Relaxed structures: Ni3Fe

In Ni3Fe, every Fe atom was replaced by Sn or Pt. Each began in the structure of Ni3Fe, and the atoms and the lattice relaxed within its symmetry.

Ni3Sn (Pm-3m), held on the lattice of Ni3Fe, spin-polarized, relaxed in PBEsol (VASP):
{"group": "Pm-3m", "cell": {"a": 3.487}, "sites": [["Ni", "3c", 0, 0.5, 0.5], ["Sn", "1a", 0, 0, 0]]}

Ni3Sn (Pm-3m), held on the lattice of Ni3Fe, spin-polarized, relaxed in LDA (GPAW):
{"group": "Pm-3m", "cell": {"a": 3.449}, "sites": [["Ni", "3c", 0, 0.5, 0.5], ["Sn", "1a", 0, 0, 0]]}

Ni3Sn (Pm-3m), held on the lattice of Ni3Fe, spin-polarized, relaxed in r2SCAN (VASP):
{"group": "Pm-3m", "cell": {"a": 3.513}, "sites": [["Ni", "3c", 0, 0.5, 0.5], ["Sn", "1a", 0, 0, 0]]}
